Relaxed structures: Sr2LaCu9

In Sr2LaCu9, one Cu atom in 27 (site 3 of 3) was replaced by Li or Zn. All runs used one cell of 36 atoms, in which the atoms and the lattice relaxed.

Li substituting for Cu (site 3 of 3) in Sr2LaCu9 (C2/m), 1 in 27, relaxed in r2SCAN:
36
Lattice="-2.6306 -1.5358 -8.527 7.9646 4.5867 -0.0188 0.0128 -9.1957 -0.0074" pbc="T T T"
Cu 2.698 -4.624 -8.482
Cu 0.038 -0.01 -8.468
Cu -2.56 -4.64 -8.44
Cu -1.337 -8.434 -6.556
Cu 1.336 -3.808 -6.557
Cu 4.049 -3.827 -6.551
Li 3.944 0.794 -6.577
Cu 1.359 -8.387 -6.542
Cu 2.642 -6.157 -6.545
Cu -1.192 -3.783 -6.53
Cu 5.345 -1.661 -6.544
Cu 0.029 -1.586 -6.545
Sr 0.007 -6.126 -4.871
Sr 5.34 -6.116 -4.864
Sr 2.655 -1.557 -4.852
Cu 0.012 -3.067 -4.265
Cu 5.325 -3.071 -4.295
Cu 2.65 -7.655 -4.201
Sr 0.024 -9.197 -3.687
Sr 2.67 -4.609 -3.681
Sr 5.342 -0.011 -3.642
Cu 1.364 -6.921 -1.99
Cu 3.936 -6.934 -2.025
Cu 0.012 -4.547 -2.005
Cu 5.331 -4.541 -2.036
Cu 1.288 -2.335 -2.017
Cu 4.043 -2.338 -2.011
Cu 6.605 -2.341 -2.026
Cu 2.658 0.051 -2.01
Cu 6.7 2.267 -1.965
Cu 0.002 -6.126 -0.082
Cu 5.283 -6.108 -0.112
Cu 2.665 -1.544 -0.101
La 2.67 -4.607 -0.018
La 0.025 0.015 -0.032
La 5.309 -0.033 -0.027

Li substituting for Cu (site 3 of 3) in Sr2LaCu9 (C2/m), 1 in 27, relaxed in PBEsol:
36
Lattice="-2.5959 -1.5055 -8.4944 7.8466 4.5083 -0.017 0.021 -9.053 -0.003" pbc="T T T"
Cu 2.658 -4.551 -8.46
Cu -2.538 -4.552 -8.432
Cu 0.034 -0.007 -8.45
Cu -1.307 -8.305 -6.515
Cu 1.334 -8.264 -6.5
Cu 2.607 -6.05 -6.502
Cu 3.981 -3.769 -6.513
Cu -1.196 -3.75 -6.496
Cu 1.325 -3.749 -6.516
Cu 5.282 -1.604 -6.509
Cu 0.023 -1.546 -6.507
Li 3.895 0.773 -6.536
Sr 0.014 -6.032 -4.854
Sr 5.264 -6.029 -4.862
Sr 2.62 -1.528 -4.851
Cu 5.251 -3.027 -4.274
Cu 2.615 -7.535 -4.193
Cu 0.014 -3.017 -4.25
Sr 2.638 -4.535 -3.651
Sr 0.007 -0.003 -3.653
Sr 5.264 -0.014 -3.615
Cu 1.344 -6.808 -1.986
Cu 3.907 -6.818 -2.019
Cu 0.016 -4.492 -2.005
Cu 5.256 -4.497 -2.031
Cu 1.287 -2.287 -2.018
Cu 3.971 -2.295 -2.008
Cu 6.524 -2.303 -2.022
Cu 2.62 0.03 -2.011
Cu 6.584 2.235 -1.973
Cu 0.007 -6.03 -0.059
Cu 5.219 -6.022 -0.079
Cu 2.625 -1.52 -0.075
La 0.043 -9.037 -0.036
La 2.633 -4.537 -0.007
La 5.233 -0.038 -0.03

Zn substituting for Cu (site 3 of 3) in Sr2LaCu9 (C2/m), 1 in 27, relaxed in r2SCAN:
36
Lattice="-2.6496 -1.5401 -8.4834 7.9711 4.6252 -0.0078 -0.0129 -9.2279 0.0017" pbc="T T T"
La 0.01 -6.155 -8.482
Cu -0.013 -9.225 -8.407
Cu 2.652 -4.603 -8.407
Cu 5.339 -0.01 -8.412
Cu -1.384 -8.43 -6.495
Cu 1.351 -8.436 -6.501
Cu 2.651 -6.179 -6.503
Cu -1.262 -3.79 -6.495
Cu 1.274 -3.813 -6.498
Cu 4.034 -3.817 -6.503
Cu 0.008 -1.588 -6.503
Cu 5.301 -1.614 -6.502
Zn 3.93 0.814 -6.509
Sr -0.016 -6.147 -4.833
Sr 5.334 -6.109 -4.8
Sr 2.642 -1.577 -4.808
Cu -0.005 -3.078 -4.237
Cu 5.309 -3.062 -4.242
Cu 2.665 1.539 -4.248
Sr 2.648 -4.631 -3.651
Sr 5.31 0.011 -3.657
Sr 0.009 -9.213 -3.649
Cu 1.365 -6.946 -1.992
Cu -0.005 -4.559 -1.989
Cu 5.31 -4.528 -1.99
Cu 1.275 -2.344 -1.989
Cu 4.026 -2.332 -1.993
Cu 6.584 -2.323 -1.994
Cu 2.659 0.062 -1.988
Cu 3.926 2.272 -1.994
Cu 6.704 2.284 -1.992
Cu -0.004 -6.145 -0.085
Cu 5.3 -6.14 -0.109
Cu 2.649 -1.538 -0.09
La -0.007 -9.214 -0.003
La 5.301 -0.006 -0.011

Zn substituting for Cu (site 3 of 3) in Sr2LaCu9 (C2/m), 1 in 27, relaxed in PBEsol:
36
Lattice="-2.6077 -1.513 -8.4594 7.8554 4.55 -0.0121 -0.0086 -9.0852 0.004" pbc="T T T"
Cu 0 -9.08 -8.401
Cu -2.591 -4.559 -8.405
Cu 2.621 -4.536 -8.404
Cu -1.342 -8.307 -6.467
Cu 1.328 -8.311 -6.47
Cu 2.618 -6.07 -6.473
Cu 1.277 -3.762 -6.473
Cu 3.965 -3.763 -6.478
Cu -1.258 -3.744 -6.466
Cu 5.231 -1.565 -6.476
Cu 0.009 -1.545 -6.476
Zn 3.899 0.786 -6.484
Sr -0.011 -6.051 -4.835
Sr 5.258 -6.016 -4.807
Sr 2.605 -1.548 -4.811
Cu -0.004 -3.029 -4.227
Cu 5.235 -3.014 -4.233
Cu 2.627 1.517 -4.233
Sr 0.011 -9.071 -3.625
Sr 2.613 -4.555 -3.629
Sr 5.237 0.009 -3.633
Cu 1.336 -6.829 -1.992
Cu -0.002 -4.507 -1.994
Cu 5.236 -4.487 -1.995
Cu 1.273 -2.295 -1.995
Cu 3.956 -2.29 -1.996
Cu 6.507 -2.283 -1.999
Cu 2.621 0.041 -1.992
Cu 3.889 2.25 -1.999
Cu 6.588 2.259 -1.999
Cu -0.002 -6.048 -0.059
Cu 5.228 -6.049 -0.079
Cu 2.61 -1.517 -0.065
La 0 -9.07 -0.007
La 2.622 -4.544 -0.004
La 5.224 -0.011 -0.017
